Relaxed structures: ScZr2Au6

Films of ScZr2Au6 with (010) faces were cut to different thicknesses. Each has the bulk's composition, and bare surfaces. Indices refer to the conventional cell of the ordered crystal (C2/m). The in-plane lattice was held at the bulk's, and all atoms relaxed.

The (010) surface of ScZr2Au6 (C2/m), 7.7 Å film, relaxed in r2SCAN:
9
Lattice="5.0119 0.0008 0 -2.4756 4.3496 0 0 0 18.0554" pbc="T T F"
Au 3.764 0.742 6.525
Zr 1.268 2.175 6.522
Au -1.228 3.608 6.525
Au 1.258 0.768 9.028
Sc -1.238 2.175 9.028
Au 1.278 3.583 9.028
Au 3.764 0.742 11.531
Zr 1.268 2.175 11.533
Au -1.228 3.608 11.531

The (010) surface of ScZr2Au6 (C2/m), 7.7 Å film, relaxed in PBEsol:
9
Lattice="4.9774 -0.0001 0 -2.4593 4.3202 0 0 0 18.0554" pbc="T T F"
Zr 1.259 2.16 6.54
Au 3.738 0.736 6.56
Au -1.22 3.584 6.56
Au 1.249 0.762 9.028
Sc -1.23 2.16 9.028
Au 1.269 3.558 9.028
Au 3.738 0.736 11.495
Zr 1.259 2.16 11.515
Au -1.22 3.584 11.495

The (010) surface of ScZr2Au6 (C2/m), 15.3 Å film, relaxed in r2SCAN:
18
Lattice="5.0119 0.0008 0 -2.4756 4.3496 0 0 0 25.7103" pbc="T T F"
Au 3.765 0.74 6.449
Au -1.229 3.611 6.449
Zr 1.268 2.175 6.501
Sc -1.238 2.175 8.941
Au 1.245 0.747 8.988
Au 1.291 3.603 8.988
Au 3.768 0.734 11.53
Zr 1.268 2.175 11.543
Au -1.232 3.617 11.53
Zr 2.506 0 14.167
Au 0.006 1.442 14.18
Au 2.53 2.908 14.18
Au 2.529 1.428 16.722
Au 0.007 2.922 16.722
Sc 0 0 16.769
Zr 2.506 0 19.209
Au 0.009 1.436 19.261
Au 2.527 2.915 19.261

The (010) surface of ScZr2Au6 (C2/m), 15.3 Å film, relaxed in PBEsol:
18
Lattice="4.9774 -0.0001 0 -2.4593 4.3202 0 0 0 25.7103" pbc="T T F"
Au 3.739 0.733 6.54
Au -1.221 3.587 6.54
Zr 1.259 2.16 6.57
Au 1.238 0.74 9.041
Sc -1.23 2.16 8.994
Au 1.28 3.581 9.041
Au 3.745 0.726 11.554
Zr 1.259 2.16 11.56
Au -1.227 3.595 11.554
Zr 2.489 0 14.15
Au 0.002 1.434 14.157
Au 2.516 2.886 14.157
Sc 0 0 16.716
Au 2.51 1.42 16.669
Au 0.008 2.9 16.669
Zr 2.489 0 19.141
Au 0.009 1.427 19.171
Au 2.509 2.893 19.171

The (010) surface of ScZr2Au6 (C2/m), 23.0 Å film, relaxed in r2SCAN:
27
Lattice="5.0119 0.0008 0 -2.4756 4.3496 0 0 0 33.3651" pbc="T T F"
Au 3.765 0.74 6.399
Zr 1.268 2.175 6.441
Au -1.229 3.61 6.399
Au 1.245 0.75 8.935
Sc -1.238 2.175 8.889
Au 1.291 3.601 8.935
Au 3.766 0.735 11.472
Zr 1.268 2.175 11.492
Au -1.23 3.615 11.472
Zr 2.506 0 14.134
Au 0.004 1.438 14.123
Au 2.532 2.913 14.123
Sc 0 0 16.683
Au 2.531 1.441 16.683
Au 0.005 2.91 16.683
Zr 2.506 0 19.231
Au 0.004 1.438 19.242
Au 2.532 2.913 19.242
Au 3.766 0.735 21.893
Zr 1.268 2.175 21.873
Au -1.23 3.615 21.893
Au 1.245 0.75 24.431
Au 1.291 3.601 24.431
Sc -1.238 2.175 24.476
Zr 1.268 2.175 26.924
Au 3.765 0.74 26.966
Au -1.229 3.61 26.966

The (010) surface of ScZr2Au6 (C2/m), 23.0 Å film, relaxed in PBEsol:
27
Lattice="4.9774 -0.0001 0 -2.4593 4.3202 0 0 0 33.3651" pbc="T T F"
Au 3.739 0.734 6.54
Au -1.221 3.587 6.54
Zr 1.259 2.16 6.564
Au 1.237 0.741 9.04
Sc -1.23 2.16 8.994
Au 1.281 3.579 9.04
Au 3.743 0.727 11.55
Au -1.225 3.593 11.55
Zr 1.259 2.16 11.56
Zr 2.489 0 14.167
Au 0.001 1.431 14.154
Au 2.517 2.89 14.154
Sc 0 0 16.683
Au 2.514 1.435 16.683
Au 0.004 2.885 16.683
Zr 2.489 0 19.198
Au 0.001 1.431 19.211
Au 2.517 2.89 19.211
Au 3.743 0.727 21.815
Zr 1.259 2.16 21.805
Au -1.225 3.593 21.815
Au 1.237 0.741 24.325
Au 1.281 3.579 24.325
Sc -1.23 2.16 24.371
Au 3.739 0.734 26.825
Zr 1.259 2.16 26.801
Au -1.221 3.587 26.825
